Relaxed structures: MgLaPd2

One point defect at a time was put into MgLaPd2: Pd vacancy; La vacancy. The perfect cell has 64 atoms. Its lattice was held, and the atoms relaxed.

A neutral Pd vacancy in MgLaPd2 (R-3m), 64-atom cell, relaxed in r2SCAN:
{"group": "R3m", "cell": {"a": 18.142, "c": 14.671}, "sites": [["La", "3a", 0, 0, 0.9976], ["La", "9b", 0.088, 0.1759, 0.6644], ["La", "9b", 0.1649, 0.0824, 0.3339], ["La", "9b", 0.1676, 0.3352, 0.3326], ["La", "18c", 0.0844, 0.4163, 0.6671], ["Mg", "3a", 0, 0, 0.5055], ["Mg", "9b", 0.0837, 0.1675, 0.1662], ["Mg", "9b", 0.1622, 0.0811, 0.8322], ["Mg", "9b", 0.1675, 0.3351, 0.8363], ["Mg", "18c", 0.0832, 0.4164, 0.1644], ["Pd", "3a", 0, 0, 0.2096], ["Pd", "9b", 0.0831, 0.1661, 0.4553], ["Pd", "9b", 0.0835, 0.167, 0.878], ["Pd", "9b", 0.1661, 0.083, 0.1221], ["Pd", "9b", 0.1665, 0.0832, 0.549], ["Pd", "9b", 0.167, 0.334, 0.1202], ["Pd", "9b", 0.1673, 0.3346, 0.5434], ["Pd", "18c", 0.0006, 0.2507, 0.2123], ["Pd", "18c", 0.0007, 0.249, 0.7894]]}

A neutral Pd vacancy in MgLaPd2 (R-3m), 64-atom cell, relaxed in PBEsol:
{"group": "R3m", "cell": {"a": 18.059, "c": 14.319}, "sites": [["La", "3a", 0, 0, 0.9975], ["La", "9b", 0.0885, 0.1769, 0.6646], ["La", "9b", 0.1637, 0.0819, 0.334], ["La", "9b", 0.1678, 0.3355, 0.3318], ["La", "18c", 0.0852, 0.4156, 0.6674], ["Mg", "3a", 0, 0, 0.507], ["Mg", "9b", 0.0839, 0.1677, 0.1654], ["Mg", "9b", 0.1608, 0.0804, 0.8302], ["Mg", "9b", 0.1675, 0.335, 0.8397], ["Mg", "18c", 0.0832, 0.4164, 0.1632], ["Pd", "3a", 0, 0, 0.2094], ["Pd", "9b", 0.083, 0.166, 0.4544], ["Pd", "9b", 0.0836, 0.1673, 0.8809], ["Pd", "9b", 0.1665, 0.0832, 0.1217], ["Pd", "9b", 0.1668, 0.0834, 0.5499], ["Pd", "9b", 0.1669, 0.3339, 0.1177], ["Pd", "9b", 0.1676, 0.3352, 0.5428], ["Pd", "18c", 0.001, 0.251, 0.2138], ["Pd", "18c", 0.0011, 0.249, 0.7888]]}

A neutral La vacancy in MgLaPd2 (R-3m), 64-atom cell, relaxed in r2SCAN:
{"group": "R-3m", "cell": {"a": 18.142, "c": 14.671}, "sites": [["La", "9e", 0, 0.5, 0], ["La", "18f", 0, 0.255, 0], ["La", "18h", 0.0815, 0.1629, 0.6707], ["Mg", "3b", 0, 0, 0.5], ["Mg", "9d", 0, 0.5, 0.5], ["Mg", "18g", 0, 0.2494, 0.5], ["Mg", "18h", 0.0817, 0.1633, 0.1531], ["Pd", "6c", 0, 0, 0.2023], ["Pd", "18h", 0.0002, 0.5001, 0.2143], ["Pd", "18h", 0.0833, 0.1666, 0.4566], ["Pd", "18h", 0.0855, 0.171, 0.881], ["Pd", "36i", 0.0018, 0.2494, 0.2101]]}

A neutral La vacancy in MgLaPd2 (R-3m), 64-atom cell, relaxed in PBEsol:
{"group": "R-3m", "cell": {"a": 18.059, "c": 14.319}, "sites": [["La", "9e", 0, 0.5, 0], ["La", "18f", 0, 0.2652, 0], ["La", "18h", 0.0791, 0.1581, 0.6777], ["Mg", "3b", 0, 0, 0.5], ["Mg", "9d", 0, 0.5, 0.5], ["Mg", "18g", 0, 0.2476, 0.5], ["Mg", "18h", 0.0799, 0.1599, 0.1259], ["Pd", "6c", 0, 0, 0.1913], ["Pd", "18h", 0.002, 0.501, 0.2178], ["Pd", "18h", 0.0828, 0.1657, 0.4554], ["Pd", "18h", 0.0875, 0.1751, 0.904], ["Pd", "36i", 0.004, 0.2463, 0.2059]]}
